Relaxed structures: W

Films of W with (111) faces were cut to different thicknesses. Each has the bulk's composition, and bare surfaces. The in-plane lattice was held at the bulk's, and all atoms relaxed.

The (111) surface of W (Im-3m), 10.0 Å film, relaxed in PBEsol:
11
Lattice="4.4609 0 0 -2.2305 3.8633 0 0 0 22.1044" pbc="T T F"
W 2.23 1.288 6.774
W 0 2.576 7.49
W 0 0 8.176
W 2.23 1.288 9.249
W 0 2.576 10.115
W 0 0 11.052
W 2.23 1.288 11.989
W 0 2.576 12.855
W 0 0 13.928
W 2.23 1.288 14.615
W 0 2.576 15.33

The (111) surface of W (Im-3m), 16.4 Å film, relaxed in PBEsol:
18
Lattice="4.4609 0 0 -2.2305 3.8633 0 0 0 28.4775" pbc="T T F"
W 2.23 1.288 6.775
W 0 2.576 7.486
W 0 0 8.182
W 2.23 1.288 9.256
W 0 2.576 10.115
W 0 0 11.05
W 2.23 1.288 11.97
W 0 2.576 12.892
W 0 0 13.779
W 2.23 1.288 14.698
W 0 2.576 15.585
W 0 0 16.508
W 2.23 1.288 17.428
W 0 2.576 18.363
W 0 0 19.221
W 2.23 1.288 20.296
W 0 2.576 20.991
W 0 0 21.703

The (111) surface of W (Im-3m), 22.8 Å film, relaxed in PBEsol:
25
Lattice="4.4609 0 0 -2.2305 3.8633 0 0 0 34.8505" pbc="T T F"
W 2.23 1.288 6.776
W 0 2.576 7.489
W 0 0 8.182
W 2.23 1.288 9.257
W 0 2.576 10.117
W 0 0 11.049
W 2.23 1.288 11.97
W 0 2.576 12.889
W 0 0 13.782
W 2.23 1.288 14.693
W 0 2.576 15.599
W 0 0 16.512
W 2.23 1.288 17.425
W 0 2.576 18.338
W 0 0 19.252
W 2.23 1.288 20.157
W 0 2.576 21.068
W 0 0 21.962
W 2.23 1.288 22.88
W 0 2.576 23.801
W 0 0 24.733
W 2.23 1.288 25.594
W 0 2.576 26.668
W 0 0 27.361
W 2.23 1.288 28.075
